Relaxed structures: BaCaZr2O6

In BaCaZr2O6, every Ca atom was replaced by Sr or Pb. Each began in the structure of BaCaZr2O6, and the atoms and the lattice relaxed within its symmetry.

BaSrZr2O6 (Pmm2), unstable to distortion according to a learned potential, relaxed in LDA (VASP):
{"group": "Pmm2", "cell": {"a": 4.125, "b": 5.841, "c": 5.863}, "sites": [["Ba", "1a", 0, 0, 0.9898], ["O", "1a", 0, 0, 0.4929], ["O", "1b", 0, 0.5, 0.0164], ["O", "2h", 0.5, 0.2482, 0.7477], ["O", "2h", 0.5, 0.2571, 0.2526], ["Sr", "1b", 0, 0.5, 0.4623], ["Zr", "1c", 0.5, 0, 0.4917], ["Zr", "1d", 0.5, 0.5, 0.9884]]}

BaPbZr2O6 (Pm), relaxed in LDA (VASP):
{"group": "Pm", "cell": {"a": 4.15, "b": 5.861, "c": 5.884, "beta": 90.44}, "sites": [["Ba", "1a", 0.9997, 0, 0.998], ["O", "1a", 0.0103, 0, 0.5006], ["O", "1b", 0.0099, 0.5, 0.9605], ["O", "2c", 0.5222, 0.2382, 0.2289], ["O", "2c", 0.531, 0.2573, 0.7352], ["Pb", "1b", 0.9339, 0.5, 0.5527], ["Zr", "1a", 0.4989, 0, 0.4934], ["Zr", "1b", 0.499, 0.5, 0.0088]]}
